Magnetic moments of Na2FeGe2O6 (Fdd2)

The starting structure is that of Na2ZnSi2O6 (Fdd2), with Zn replaced by Fe, and Si replaced by Ge.

Method
VASP relaxed the atoms and the lattice in PBE+U, with PBE PAW potentials (O, Na_pv, Fe_pv, Ge_d), a 520 eV cutoff, Gaussian smearing of 0.05 eV, U = 5.3 eV on Fe d and 4×4×4 k-points along the computed cell's own vectors. r2SCAN was run once at that geometry, with no U, from the same starting spins. The spins are collinear and spin–orbit coupling is left out, so no moment has an orbital part. An atom's moment is the part within a sphere round it, so the atoms' moments needn't add up to the cell's. In a test, such moments on V to Ni lay typically 0.2 to 0.4 μB from measured ordered moments. In a test, a search of spin orders like the one below ended with antiparallel spins for three in four known antiferromagnets, and with parallel ones for seven in eight ferromagnets.

Computing times, on virtual CPUs of a shared server
Method | k-points | Work | Runs | Total CPU time
PBE+U (VASP) | 4×4×4 | 1 cell of 22 atoms, relaxed | 6 | 5 h
r2SCAN (VASP) | 4×4×4 | 1 cell of 22 atoms, fixed geometry | 1 | 79 min
A total includes any relaxation, mostly from another method's geometry, and further runs for band edges, spin states, other properties or references, whose cells and meshes can differ.

The PBE+U formation energy is against the pure elements, each relaxed by the same method but with no U on Fe. It includes the fitted corrections of Wang et al. (2021) that the Materials Project uses: −0.687 eV for each O and −2.256 eV for each Fe. In a test on known compounds, such values lay typically 0.05 eV per atom from measured enthalpies, and over 0.18 in one case of ten. It doesn't show whether the crystal is stable against other compounds.

Structure
The crystal is orthorhombic (Fdd2). Its 22-atom cell in extended XYZ format, in Å:
22
Lattice="-3.7934 0 -3.8751 3.7934 0 -3.8751 -3.7934 -11.011 0" pbc="T T T"
O 2.041 -0.269 -2.958
O -5.834 -10.742 -2.958
O -0.144 -5.775 -4.895
O -3.649 -5.236 -4.895
O -0.603 -2.514 -0.412
O -3.19 -8.497 -0.412
O -1.293 -8.019 -6.225
O -2.5 -2.992 -6.225
O 0.344 -1.749 -4.878
O -4.137 -9.262 -4.878
O -1.553 -3.757 -2.94
O -2.241 -7.254 -2.94
Na -1.96 -1.744 -4.117
Na -1.833 -9.267 -4.117
Na -3.73 -7.249 -6.054
Na -0.063 -3.762 -6.054
Fe 0 0 -5.899
Fe -1.897 -5.505 -3.961
Ge 1.624 -1.798 -3.69
Ge -5.417 -9.213 -3.69
Ge -3.521 -7.304 -1.753
Ge -0.273 -3.707 -1.753

Spin moments in μB, in the same order of atoms:
PBE+U: 0.02 0.02 0.02 0.02 0.00 0.00 0.00 0.00 0.03 0.03 0.03 0.03 0.00 0.00 0.00 0.00 3.71 3.71 0.01 0.01 0.01 0.01
r2SCAN: 0.05 0.05 0.05 0.05 0.00 0.00 0.00 0.00 0.05 0.05 0.05 0.05 0.00 0.00 0.00 0.00 3.58 3.58 0.01 0.01 0.01 0.01

Results
Net spin moment of the 22-atom cell: PBE+U gives 8.00 μB, r2SCAN gives 8.03 μB
Formation energy: PBE+U gives −2.039 eV/atom
Volume: PBE+U gives 14.71 Å³ per atom

In PBE+U the state given has parallel spins, and a gap at the computed k-points. Its spins started with sizes of 5 μB on Fe. The crystal was first relaxed from a start with parallel spins, and one other pattern of signs was then tried at that geometry. The first state is the one given. The other had antiparallel spins that cancel, and lay within 1 meV per atom of Fe of it, above or below. So small a difference leaves the true order open. The relaxation kept the symmetry of the atoms and their starting spins. Any distortions of under 0.02 Å were then averaged out.